Relaxed structures: TaPt6Sn

Biaxial strain was applied to TaPt6Sn in the (001) plane. Positive strain is tensile. The atoms and the rest of the lattice relaxed, so that the only stress is the imposed one.

TaPt6Sn (P4/mmm), relaxed in OFR2 (VASP):
{"group": "P4/mmm", "cell": {"a": 3.979, "c": 8.02}, "sites": [["Pt", "1c", 0.5, 0.5, 0], ["Pt", "1d", 0.5, 0.5, 0.5], ["Pt", "4i", 0, 0.5, 0.2374], ["Sn", "1b", 0, 0, 0.5], ["Ta", "1a", 0, 0, 0]]}

TaPt6Sn (P4/mmm), -1.5% biaxial strain in the (001) plane, relaxed in r2SCAN (our DFT code):
{"group": "P4/mmm", "cell": {"a": 3.933, "c": 8.186}, "sites": [["Pt", "1c", 0.5, 0.5, 0], ["Pt", "1d", 0.5, 0.5, 0.5], ["Pt", "4i", 0, 0.5, 0.2369], ["Sn", "1b", 0, 0, 0.5], ["Ta", "1a", 0, 0, 0]]}

TaPt6Sn (P4/mmm), -1.5% biaxial strain in the (001) plane, relaxed in PBEsol (our DFT code):
{"group": "P4/mmm", "cell": {"a": 3.913, "c": 8.148}, "sites": [["Pt", "1c", 0.5, 0.5, 0], ["Pt", "1d", 0.5, 0.5, 0.5], ["Pt", "4i", 0, 0.5, 0.2374], ["Sn", "1b", 0, 0, 0.5], ["Ta", "1a", 0, 0, 0]]}

TaPt6Sn (P4/mmm), -1.5% biaxial strain in the (001) plane, relaxed in OFR2 (VASP):
{"group": "P4/mmm", "cell": {"a": 3.919, "c": 8.161}, "sites": [["Pt", "1c", 0.5, 0.5, 0], ["Pt", "1d", 0.5, 0.5, 0.5], ["Pt", "4i", 0, 0.5, 0.2373], ["Sn", "1b", 0, 0, 0.5], ["Ta", "1a", 0, 0, 0]]}

TaPt6Sn (P4/mmm), -3% biaxial strain in the (001) plane, relaxed in r2SCAN (our DFT code):
{"group": "P4/mmm", "cell": {"a": 3.873, "c": 8.328}, "sites": [["Pt", "1c", 0.5, 0.5, 0], ["Pt", "1d", 0.5, 0.5, 0.5], ["Pt", "4i", 0, 0.5, 0.2368], ["Sn", "1b", 0, 0, 0.5], ["Ta", "1a", 0, 0, 0]]}

TaPt6Sn (P4/mmm), -3% biaxial strain in the (001) plane, relaxed in PBEsol (our DFT code):
{"group": "P4/mmm", "cell": {"a": 3.853, "c": 8.287}, "sites": [["Pt", "1c", 0.5, 0.5, 0], ["Pt", "1d", 0.5, 0.5, 0.5], ["Pt", "4i", 0, 0.5, 0.2373], ["Sn", "1b", 0, 0, 0.5], ["Ta", "1a", 0, 0, 0]]}

TaPt6Sn (P4/mmm), -3% biaxial strain in the (001) plane, relaxed in OFR2 (VASP):
{"group": "P4/mmm", "cell": {"a": 3.86, "c": 8.303}, "sites": [["Pt", "1c", 0.5, 0.5, 0], ["Pt", "1d", 0.5, 0.5, 0.5], ["Pt", "4i", 0, 0.5, 0.2372], ["Sn", "1b", 0, 0, 0.5], ["Ta", "1a", 0, 0, 0]]}

TaPt6Sn (P4/mmm), -4.5% biaxial strain in the (001) plane, relaxed in r2SCAN (our DFT code):
{"group": "P4/mmm", "cell": {"a": 3.813, "c": 8.474}, "sites": [["Pt", "1c", 0.5, 0.5, 0], ["Pt", "1d", 0.5, 0.5, 0.5], ["Pt", "4i", 0, 0.5, 0.2367], ["Sn", "1b", 0, 0, 0.5], ["Ta", "1a", 0, 0, 0]]}

TaPt6Sn (P4/mmm), -4.5% biaxial strain in the (001) plane, relaxed in PBEsol (our DFT code):
{"group": "P4/mmm", "cell": {"a": 3.794, "c": 8.431}, "sites": [["Pt", "1c", 0.5, 0.5, 0], ["Pt", "1d", 0.5, 0.5, 0.5], ["Pt", "4i", 0, 0.5, 0.2371], ["Sn", "1b", 0, 0, 0.5], ["Ta", "1a", 0, 0, 0]]}

TaPt6Sn (P4/mmm), -4.5% biaxial strain in the (001) plane, relaxed in OFR2 (VASP):
{"group": "P4/mmm", "cell": {"a": 3.8, "c": 8.452}, "sites": [["Pt", "1c", 0.5, 0.5, 0], ["Pt", "1d", 0.5, 0.5, 0.5], ["Pt", "4i", 0, 0.5, 0.237], ["Sn", "1b", 0, 0, 0.5], ["Ta", "1a", 0, 0, 0]]}

TaPt6Sn (P4/mmm), -4.5% biaxial strain in the (001) plane, other dimensions held, relaxed in r2SCAN (our DFT code):
{"group": "P4/mmm", "cell": {"a": 3.813, "c": 8.047}, "sites": [["Pt", "1c", 0.5, 0.5, 0], ["Pt", "1d", 0.5, 0.5, 0.5], ["Pt", "4i", 0, 0.5, 0.2406], ["Sn", "1b", 0, 0, 0.5], ["Ta", "1a", 0, 0, 0]]}

TaPt6Sn (P4/mmm), -4.5% biaxial strain in the (001) plane, other dimensions held, relaxed in PBEsol (our DFT code):
{"group": "P4/mmm", "cell": {"a": 3.794, "c": 8.01}, "sites": [["Pt", "1c", 0.5, 0.5, 0], ["Pt", "1d", 0.5, 0.5, 0.5], ["Pt", "4i", 0, 0.5, 0.2408], ["Sn", "1b", 0, 0, 0.5], ["Ta", "1a", 0, 0, 0]]}

TaPt6Sn (P4/mmm), -4.5% biaxial strain in the (001) plane, other dimensions held, relaxed in OFR2 (VASP):
{"group": "P4/mmm", "cell": {"a": 3.8, "c": 8.02}, "sites": [["Pt", "1c", 0.5, 0.5, 0], ["Pt", "1d", 0.5, 0.5, 0.5], ["Pt", "4i", 0, 0.5, 0.2409], ["Sn", "1b", 0, 0, 0.5], ["Ta", "1a", 0, 0, 0]]}
